Triclinic Sn5PbSi4Ge2 from first principles

This crystal was built from SnGe (Imm2; itself made from Ge by substitution) by replacing 66.7% of the Ge by Si in an ordered pattern, then replacing 16.7% of the Sn by Pb in an ordered pattern.

Method
Our DFT code relaxed the cell in r2SCAN, with our DFT code's soft PAW datasets, plane waves to 500 eV, Gaussian smearing of 0.1 eV. A copy was also relaxed with the hybrid HSE06 (our DFT code) and PBEsol (our DFT code).

Computing times, on virtual CPUs of a shared AMD EPYC server
Method | k-points | One run
r2SCAN (our DFT code) | 5×5×4 | 2.8 min on 2 CPUs
PBEsol (our DFT code) | 5×5×4 | 3.3 min on 1 CPU
SCAN (VASP) | 5×5×4 | not given
HSE06 (our DFT code) | 5×5×4 | 2.9 min on 6 CPUs
One run is the wall time to compute the 12-atom cell from scratch, at fixed geometry with those k-points, plus any analysis of its bands, orbitals and charges, which differs between methods.

Spin-orbit coupling is left out of the properties listed below, though the crystal holds Pb.

Properties
Property | Method and value
Band gap (eV) | r2SCAN gives 0.13, HSE06 gives 0.44, PBEsol gives 0.00
Formation energy (eV/atom) | r2SCAN gives 0.132, HSE06 gives 0.140, PBEsol gives 0.135
Volume per atom (Å³) | r2SCAN gives 27.94, HSE06 gives 27.83, PBEsol gives 27.71
Harmonic-mean electron mass (m_e) | HSE06 gives 0.031
Harmonic-mean hole mass (m_e) | HSE06 gives 0.06

The r2SCAN gap is so narrow that the bands may be crossed or inverted.

Stability
At 0 K, r2SCAN finds no imaginary vibration at the zone centre. In r2SCAN it is unstable against its elements.

Structure
The crystal is triclinic (P1). Its primitive cell in extended XYZ format, in Å:
12
Lattice="-2.149 6.3992 3.0447 2.1485 6.4014 -3.0497 -4.2971 0.0025 -6.0968" pbc="T T T"
Ge -2.149 6.393 -2.872
Ge -2.149 6.418 -8.972
Si -2.113 4.346 -1.618
Si -4.333 10.757 -4.673
Si -2.151 8.406 -1.564
Si -4.295 2.061 -4.639
Pb -2.149 10.561 -3.141
Sn 0 4.167 -0.094
Sn 0 8.63 -0.094
Sn -2.15 2.238 -3.144
Sn -0.004 6.441 -4.415
Sn -4.294 6.402 -4.432